Crystal record: Mo4SiCN2 (P-6m2)

Mo4SiCN2 was derived from Mo2CN (P-6m2; itself made from MoN by substitution) by making a 1 + 1 superlattice of C and Si (0001) planes.

Structure relaxed by PBEsol in the program GPAW. Relaxed separately: the machine-learned potential MACE-MPA-0.

Computing times, on virtual CPUs of a shared server
Method | k-points | One run
PBEsol (GPAW) | 14×14×3 | 2.5 min on 2 CPUs
r2SCAN (VASP) | 14×14×3 | not given
MACE-MPA-0 | n/a | under 1 s on 1 CPU
One run is the wall time to compute the 8-atom cell from scratch, at fixed geometry with those k-points, plus any analysis of its bands, orbitals and charges, which differs between methods.

The density of states is a broadened average over interpolated bands, and can be 20% or more from the value at the Fermi level itself. The formation energy's elemental references include diamond-cubic C.

The crystal is hexagonal (P-6m2). Its primitive cell in POSCAR format:
Mo4SiCN2
1.0
2.8644 0 0
-1.4322 2.4807 0
0 0 12.4104
Si C N Mo
1 1 2 4
Direct
0.3333 0.6667 0.25
0.3333 0.6667 0.75
0.6667 0.3333 0.9796
0.6667 0.3333 0.5204
0 0 0.4109
0 0 0.8628
0 0 0.0891
0 0 0.6372

At 0 K, MACE-MPA-0 finds it unstable, with imaginary vibration in a supercell of 32 atoms (down to 73i cm⁻¹).

Formation energy (eV/atom): PBEsol gives −0.378, MACE-MPA-0 gives −0.190
Volume per atom (Å³): PBEsol gives 11.02, MACE-MPA-0 gives 11.20
Bulk modulus (GPa): MACE-MPA-0 gives 283
Density of states within 0.4 eV of E_F (states/eV per atom): PBEsol gives 0.55

It has no band gap in PBEsol, and the states at the Fermi level are mainly Mo d.